Relaxed structures: Sn4S7Te

In Sn4S7Te, one Sn atom in 8 (next to 6 S) was replaced by In or Bi. All runs used one cell of 24 atoms, in which the atoms and the lattice relaxed.

In substituting for Sn (next to 6 S) in Sn4S7Te (R3m), 1 in 8, spin-polarized, relaxed in PBEsol (VASP):
{"group": "R3m", "cell": {"a": 7.519, "c": 35.48}, "sites": [["In", "3a", 0, 0, 0.3112], ["S", "3a", 0, 0, 0.1859], ["S", "3a", 0, 0, 0.6866], ["S", "9b", 0.0065, 0.5032, 0.9344], ["S", "9b", 0.0124, 0.5062, 0.4359], ["S", "9b", 0.171, 0.342, 0.0219], ["S", "9b", 0.174, 0.3479, 0.5205], ["Sn", "3a", 0, 0, 0.8112], ["Sn", "9b", 0.1697, 0.3393, 0.3946], ["Sn", "9b", 0.172, 0.344, 0.8952], ["Te", "3a", 0, 0, 0.4488], ["Te", "3a", 0, 0, 0.9485]]}

Bi substituting for Sn (next to 6 S) in Sn4S7Te (R3m), 1 in 8, spin-polarized, relaxed in PBEsol (VASP):
{"group": "R3m", "cell": {"a": 7.487, "c": 36.577}, "sites": [["Bi", "3a", 0, 0, 0.6887], ["S", "3a", 0, 0, 0.3105], ["S", "3a", 0, 0, 0.8137], ["S", "9b", 0.0039, 0.5019, 0.0689], ["S", "9b", 0.0145, 0.5072, 0.8135], ["S", "9b", 0.1675, 0.335, 0.6415], ["S", "9b", 0.1723, 0.3446, 0.8968], ["Sn", "3a", 0, 0, 0.1889], ["Sn", "9b", 0.0047, 0.5023, 0.937], ["Sn", "9b", 0.0064, 0.5032, 0.4398], ["Te", "3a", 0, 0, 0.0542], ["Te", "3a", 0, 0, 0.5514]]}
